Relaxed structures: InGa3P2Sb2

In InGa3P2Sb2, one In atom in 4 was replaced by Al or Sn. All runs used one cell of 32 atoms, in which the atoms and the lattice relaxed.

InGa3P2Sb2 (C2), relaxed in BEEF-vdW (VASP):
{"group": "C2", "cell": {"a": 13.235, "b": 6.003, "c": 6.015, "beta": 116.45}, "sites": [["Ga", "2b", 0, 0.2875, 0.5], ["Ga", "4c", 0.2499, 0.2475, 0.2871], ["In", "2a", 0, 0.7137, 0], ["P", "4c", 0.1301, 0.489, 0.3923], ["Sb", "4c", 0.1293, 0.013, 0.8674]]}

Al substituting for In in InGa3P2Sb2 (C2), 1 in 4, relaxed in r2SCAN (VASP):
32
Lattice="2.6136 5.8821 -5.2768 -2.6136 5.8821 5.2768 13.0008 0 -0.0333" pbc="T T T"
Sb 13.604 5.967 -4.599
Ga 11.601 4.428 -3.811
Ga 5.14 7.35 -3.783
P 9.74 5.874 -3.336
Ga 7.806 4.632 -2.669
Ga 1.348 7.564 -2.616
P 12.3 2.897 -2.108
P 5.828 5.81 -2.091
P 12.353 8.75 -2.112
Ga 10.495 7.344 -1.59
Ga 4.013 4.373 -1.497
Sb 8.431 2.956 -0.716
Sb 2.054 5.95 -0.659
Sb 8.534 8.893 -0.722
Al 6.5 1.242 -0.017
In 0 4.202 0
In 6.5 7.133 -0.017
In 0 10.071 0
Sb 10.946 5.95 0.626
Sb 4.57 2.956 0.683
Sb 4.466 8.893 0.689
Ga 8.988 4.373 1.464
Ga 2.505 7.344 1.557
P 0.7 2.897 2.075
P 7.172 5.81 2.057
P 0.648 8.75 2.079
Ga 5.195 4.632 2.636
Ga 11.653 7.564 2.583
P 3.26 5.874 3.303
Ga 7.861 7.35 3.75
Ga 1.399 4.428 3.778
Sb -0.604 5.967 4.565

Al substituting for In in InGa3P2Sb2 (C2), 1 in 4, relaxed in PBEsol (VASP):
32
Lattice="2.605 5.8628 -5.2603 -2.605 5.8628 5.2603 12.9416 0 -0.0414" pbc="T T T"
Sb 13.545 5.948 -4.59
Ga 11.551 4.413 -3.8
Ga 5.118 7.324 -3.772
P 9.701 5.852 -3.327
Ga 7.773 4.62 -2.665
Ga 1.345 7.547 -2.608
P 12.245 2.888 -2.106
P 5.804 5.792 -2.086
P 12.297 8.722 -2.111
Ga 10.45 7.316 -1.592
Ga 3.999 4.358 -1.498
Sb 8.394 2.948 -0.72
Sb 2.048 5.931 -0.661
Sb 8.498 8.864 -0.723
Al 6.471 1.234 -0.021
In 0 4.188 0
In 6.471 7.108 -0.021
In 0 10.036 0
Sb 10.894 5.931 0.62
Sb 4.547 2.948 0.678
Sb 4.443 8.864 0.681
Ga 8.943 4.358 1.456
Ga 2.491 7.316 1.55
P 7.137 5.792 2.045
P 0.697 2.888 2.064
P 0.645 8.722 2.07
Ga 5.168 4.62 2.624
Ga 11.597 7.547 2.566
P 3.241 5.852 3.285
Ga 7.823 7.324 3.731
Ga 1.391 4.413 3.758
Sb -0.603 5.948 4.548

Al substituting for In in InGa3P2Sb2 (C2), 1 in 4, relaxed in BEEF-vdW (VASP):
32
Lattice="2.6561 5.9752 -5.3606 -2.6561 5.9752 5.3606 13.1942 0 -0.0428" pbc="T T T"
Sb 13.81 6.063 -4.678
Ga 11.772 4.502 -3.874
Ga 5.222 7.464 -3.84
P 9.882 5.974 -3.405
Ga 7.922 4.71 -2.718
Ga 1.375 7.69 -2.655
P 12.54 8.888 -2.151
P 12.48 2.945 -2.148
P 5.916 5.901 -2.124
Ga 10.654 7.46 -1.628
Ga 4.078 4.435 -1.523
Sb 8.547 2.995 -0.734
Sb 2.089 6.041 -0.669
Sb 8.663 9.034 -0.738
Al 6.597 1.256 -0.021
In 0 4.269 0
In 6.597 7.246 -0.021
In 0 10.231 0
Sb 11.105 6.041 0.626
Sb 4.647 2.995 0.691
Sb 4.531 9.034 0.695
Ga 9.116 4.435 1.48
Ga 2.54 7.46 1.585
P 0.714 2.945 2.105
P 7.278 5.901 2.081
P 0.655 8.888 2.109
Ga 11.819 7.69 2.612
Ga 5.272 4.71 2.676
P 3.312 5.974 3.362
Ga 1.423 4.502 3.832
Ga 7.972 7.464 3.798
Sb -0.616 6.063 4.635

Sn substituting for In in InGa3P2Sb2 (C2), 1 in 4, relaxed in r2SCAN (VASP):
32
Lattice="2.6095 5.9252 -5.3409 -2.6095 5.9252 5.3409 13.0248 0 -0.0121" pbc="T T T"
Sb 13.609 6.007 -4.639
Ga 11.64 4.427 -3.815
Ga 5.114 7.371 -3.82
P 9.789 5.852 -3.214
Ga 7.789 4.656 -2.696
Ga 1.322 7.616 -2.67
P 12.341 2.902 -2.1
P 5.84 5.868 -2.101
P 12.365 8.818 -2.105
Ga 4.008 4.427 -1.56
Ga 10.524 7.403 -1.517
Sb 8.568 3.08 -0.722
Sb 2.033 5.996 -0.71
Sb 8.542 8.97 -0.7
Sn 6.512 1.264 -0.006
In 0 4.221 0
In 6.512 7.185 -0.006
In 0 10.146 0
Sb 4.457 3.08 0.71
Sb 10.992 5.996 0.698
Sb 4.483 8.97 0.688
Ga 9.016 4.427 1.548
Ga 2.501 7.403 1.505
P 0.684 2.902 2.088
P 7.185 5.868 2.088
P 0.659 8.818 2.093
Ga 5.236 4.656 2.684
Ga 11.703 7.616 2.658
P 3.236 5.852 3.202
Ga 1.385 4.427 3.803
Ga 7.911 7.371 3.808
Sb -0.584 6.007 4.627

Sn substituting for In in InGa3P2Sb2 (C2), 1 in 4, relaxed in PBEsol (VASP):
32
Lattice="2.6005 5.9058 -5.3239 -2.6005 5.9058 5.3239 12.9604 0 -0.0216" pbc="T T T"
Sb 13.546 5.989 -4.631
Ga 11.585 4.411 -3.811
Ga 5.086 7.344 -3.808
P 9.743 5.833 -3.218
Ga 7.749 4.646 -2.698
Ga 1.318 7.596 -2.658
P 12.281 2.895 -2.101
P 5.81 5.85 -2.096
P 12.306 8.789 -2.104
Ga 3.99 4.41 -1.56
Ga 10.476 7.374 -1.527
Sb 8.535 3.075 -0.729
Sb 2.025 5.975 -0.705
Sb 8.503 8.937 -0.703
Sn 6.48 1.267 -0.011
In 0 4.203 0
In 6.48 7.158 -0.011
In 0 10.11 0
Sb 4.425 3.075 0.707
Sb 10.936 5.975 0.684
Sb 4.457 8.937 0.682
Ga 8.971 4.41 1.539
Ga 2.485 7.374 1.505
P 0.68 2.895 2.079
P 7.15 5.85 2.074
P 0.654 8.789 2.082
Ga 11.642 7.596 2.637
Ga 5.211 4.646 2.676
P 3.217 5.833 3.196
Ga 1.375 4.411 3.789
Ga 7.875 7.344 3.786
Sb -0.586 5.989 4.609

Sn substituting for In in InGa3P2Sb2 (C2), 1 in 4, relaxed in BEEF-vdW (VASP):
32
Lattice="2.6545 6.0251 -5.4302 -2.6545 6.0251 5.4302 13.2365 0 -0.0185" pbc="T T T"
Sb 13.833 6.107 -4.721
Ga 11.829 4.497 -3.885
Ga 5.192 7.494 -3.882
P 9.947 5.954 -3.285
Ga 7.913 4.738 -2.749
Ga 1.343 7.748 -2.714
P 12.544 2.952 -2.14
P 5.935 5.968 -2.137
P 12.569 8.969 -2.142
Ga 4.072 4.505 -1.596
Ga 10.703 7.524 -1.556
Sb 8.714 3.135 -0.737
Sb 2.063 6.096 -0.721
Sb 8.683 9.114 -0.718
Sn 6.618 1.296 -0.009
In 0 4.288 0
In 6.618 7.304 -0.009
In 0 10.317 0
Sb 4.523 3.135 0.718
Sb 11.173 6.096 0.702
Sb 4.553 9.114 0.7
Ga 2.533 7.524 1.537
Ga 9.164 4.505 1.577
P 0.692 2.952 2.122
P 7.301 5.968 2.118
P 0.667 8.969 2.124
Ga 5.324 4.738 2.731
Ga 11.893 7.748 2.696
P 3.289 5.954 3.267
Ga 1.407 4.497 3.867
Ga 8.044 7.494 3.864
Sb -0.597 6.107 4.702
